Relaxed structures: Ti2VCr2N5

In Ti2VCr2N5, every Ti atom was replaced by Zr, Hf or W. Each began in the structure of Ti2VCr2N5, and the atoms and the lattice relaxed within its symmetry.

Zr2VCr2N5 (R3m), held on the lattice of Ti2VCr2N5, spin-polarized, relaxed in PBEsol (VASP):
{"group": "R3m", "cell": {"a": 2.954, "c": 34.868}, "sites": [["Cr", "3a", 0, 0, 0.1977], ["Cr", "3a", 0, 0, 0.9992], ["N", "3a", 0, 0, 0.1059], ["N", "3a", 0, 0, 0.3034], ["N", "3a", 0, 0, 0.5013], ["N", "3a", 0, 0, 0.6959], ["N", "3a", 0, 0, 0.8938], ["V", "3a", 0, 0, 0.8032], ["Zr", "3a", 0, 0, 0.4006], ["Zr", "3a", 0, 0, 0.5989]]}
